Relaxed structures: InGaNAs

In InGaNAs, every In atom was replaced by Al or Sb. Each began in the structure of InGaNAs, and the atoms and the lattice relaxed within its symmetry.

InGaNAs (Pmm2), relaxed in PBEsol:
{"group": "Pmm2", "cell": {"a": 3.537, "b": 3.851, "c": 5.453}, "sites": [["As", "1a", 0, 0, 0.9664], ["Ga", "1b", 0, 0.5, 0.7019], ["In", "1c", 0.5, 0, 0.3143], ["N", "1d", 0.5, 0.5, 0.5174]]}

AlGaNAs (Pmm2), relaxed in PBEsol:
{"group": "Pmm2", "cell": {"a": 3.494, "b": 3.624, "c": 5.055}, "sites": [["Al", "1b", 0, 0.5, 0.6862], ["As", "1a", 0, 0, 0.9935], ["Ga", "1c", 0.5, 0, 0.3094], ["N", "1d", 0.5, 0.5, 0.511]]}

SbGaNAs (Pmm2), unstable to distortion according to a learned potential, relaxed in PBEsol:
{"group": "Pmm2", "cell": {"a": 3.512, "b": 4.355, "c": 4.992}, "sites": [["As", "1a", 0, 0, 0.9552], ["Ga", "1b", 0, 0.5, 0.6935], ["N", "1d", 0.5, 0.5, 0.4958], ["Sb", "1c", 0.5, 0, 0.3555]]}
